DyNi9Si2 (I41/amd)

The starting structure is that of ErCo9Si2 (I41/amd), with Er replaced by Dy, and Co replaced by Ni.

Method
VASP relaxed the atoms and the lattice in PBE, with PBE PAW potentials (Si, Ni_pv, Dy_3), a 520 eV cutoff, Gaussian smearing of 0.1 eV and 5×5×5 k-points along the computed cell's own vectors. The spins are collinear and spin–orbit coupling is left out, so no moment has an orbital part. An atom's moment is the part within a sphere round it, so the atoms' moments needn't add up to the cell's.

Computing times, on virtual CPUs of a shared Intel Xeon server
Method | k-points | Work | Runs | Total CPU time
PBE (VASP) | 5×5×5 | 1 cell of 24 atoms, relaxed | 2 | 95 min
A total includes any relaxation, mostly from another method's geometry, and further runs for band edges, spin states, other properties or references, whose cells and meshes can differ.

The 4f electrons of Dy are frozen in the core, as in Dy³⁺, so no computed moment includes theirs. By Hund's rules the free ion has 10 μB, from spin and orbit together, and a crystal's field can lower that. The PBE formation energy is against the pure elements, each relaxed by the same method, and has no fitted corrections. In a test on known compounds, such values lay typically 0.05 eV per atom from measured enthalpies, and over 0.18 in one case of ten. It doesn't show whether the crystal is stable against other compounds.

Results
Net spin moment of the 24-atom cell, without the 4f electrons of Dy: PBE gives 0.00 μB
Formation energy: PBE gives −0.486 eV/atom
Volume: PBE gives 12.18 Å³ per atom

In PBE the state given has no atom with a moment of 0.1 μB or more, and no gap or one of under 0.1 eV. Its spins started with sizes of 1.5 μB on Ni. The crystal was relaxed from a start with parallel spins. No antiparallel start was tried, and one might keep its moments. The relaxation kept the symmetry of the atoms and their starting spins. Any distortions of under 0.02 Å were then averaged out.

Structure
The crystal is tetragonal, I41/amd (No. 141, origin choice 1), with a = 9.749 Å, c = 6.148 Å. These and the sites are of the conventional cell, and the computed one has 24 atoms.

Element | Site | Position | Spin moment in PBE, without the 4f electrons of Dy (μB)
Si | 8c | 0, 1/4, 0.1250 | 0.00
Ni | 4a | 0, 0, 0 | 0.00
Ni | 32i | 0.2027, 0.1237, 0.1898 | 0.00
Dy | 4b | 0, 0, 1/2 | 0.00